Relaxed structures: Mg2SSe

Hydrostatic pressure was applied to Mg2SSe. The atoms and the lattice relaxed at each pressure.

Mg2SSe (R-3m), relaxed in r2SCAN (VASP):
{"group": "R-3m", "cell": {"a": 3.768, "c": 18.466}, "sites": [["Mg", "6c", 0, 0, 0.2468], ["S", "3b", 0, 0, 0.5], ["Se", "3a", 0, 0, 0]]}

Mg2SSe (R-3m), relaxed in WC (ABINIT):
{"group": "R-3m", "cell": {"a": 3.764, "c": 18.451}, "sites": [["Mg", "6c", 0, 0, 0.2467], ["S", "3b", 0, 0, 0.5], ["Se", "3a", 0, 0, 0]]}

Mg2SSe (R-3m), relaxed in mBEEF (VASP):
{"group": "R-3m", "cell": {"a": 3.76, "c": 18.429}, "sites": [["Mg", "6c", 0, 0, 0.2468], ["S", "3b", 0, 0, 0.5], ["Se", "3a", 0, 0, 0]]}

Mg2SSe (R-3m), at 2.5 GPa, relaxed in r2SCAN (VASP):
{"group": "R-3m", "cell": {"a": 3.728, "c": 18.271}, "sites": [["Mg", "6c", 0, 0, 0.2468], ["S", "3b", 0, 0, 0.5], ["Se", "3a", 0, 0, 0]]}

Mg2SSe (R-3m), at 2.5 GPa, relaxed in PBEsol (VASP):
{"group": "R-3m", "cell": {"a": 3.717, "c": 18.213}, "sites": [["Mg", "6c", 0, 0, 0.2466], ["S", "3b", 0, 0, 0.5], ["Se", "3a", 0, 0, 0]]}

Mg2SSe (R-3m), at 2.5 GPa, relaxed in WC (ABINIT):
{"group": "R-3m", "cell": {"a": 3.723, "c": 18.248}, "sites": [["Mg", "6c", 0, 0, 0.2466], ["S", "3b", 0, 0, 0.5], ["Se", "3a", 0, 0, 0]]}

Mg2SSe (R-3m), at 2.5 GPa, relaxed in mBEEF (VASP):
{"group": "R-3m", "cell": {"a": 3.721, "c": 18.237}, "sites": [["Mg", "6c", 0, 0, 0.2468], ["S", "3b", 0, 0, 0.5], ["Se", "3a", 0, 0, 0]]}

Mg2SSe (R-3m), at 5 GPa, relaxed in r2SCAN (VASP):
{"group": "R-3m", "cell": {"a": 3.694, "c": 18.099}, "sites": [["Mg", "6c", 0, 0, 0.2467], ["S", "3b", 0, 0, 0.5], ["Se", "3a", 0, 0, 0]]}

Mg2SSe (R-3m), at 5 GPa, relaxed in PBEsol (VASP):
{"group": "R-3m", "cell": {"a": 3.681, "c": 18.039}, "sites": [["Mg", "6c", 0, 0, 0.2466], ["S", "3b", 0, 0, 0.5], ["Se", "3a", 0, 0, 0]]}

Mg2SSe (R-3m), at 5 GPa, relaxed in WC (ABINIT):
{"group": "R-3m", "cell": {"a": 3.687, "c": 18.069}, "sites": [["Mg", "6c", 0, 0, 0.2466], ["S", "3b", 0, 0, 0.5], ["Se", "3a", 0, 0, 0]]}

Mg2SSe (R-3m), at 5 GPa, relaxed in mBEEF (VASP):
{"group": "R-3m", "cell": {"a": 3.686, "c": 18.068}, "sites": [["Mg", "6c", 0, 0, 0.2467], ["S", "3b", 0, 0, 0.5], ["Se", "3a", 0, 0, 0]]}

Mg2SSe (R-3m), at 10 GPa, relaxed in r2SCAN (VASP):
{"group": "R-3m", "cell": {"a": 3.634, "c": 17.805}, "sites": [["Mg", "6c", 0, 0, 0.2466], ["S", "3b", 0, 0, 0.5], ["Se", "3a", 0, 0, 0]]}

Mg2SSe (R-3m), at 10 GPa, relaxed in PBEsol (VASP):
{"group": "R-3m", "cell": {"a": 3.621, "c": 17.741}, "sites": [["Mg", "6c", 0, 0, 0.2465], ["S", "3b", 0, 0, 0.5], ["Se", "3a", 0, 0, 0]]}

Mg2SSe (R-3m), at 10 GPa, relaxed in WC (ABINIT):
{"group": "R-3m", "cell": {"a": 3.626, "c": 17.766}, "sites": [["Mg", "6c", 0, 0, 0.2465], ["S", "3b", 0, 0, 0.5], ["Se", "3a", 0, 0, 0]]}

Mg2SSe (R-3m), at 10 GPa, relaxed in mBEEF (VASP):
{"group": "R-3m", "cell": {"a": 3.627, "c": 17.778}, "sites": [["Mg", "6c", 0, 0, 0.2467], ["S", "3b", 0, 0, 0.5], ["Se", "3a", 0, 0, 0]]}
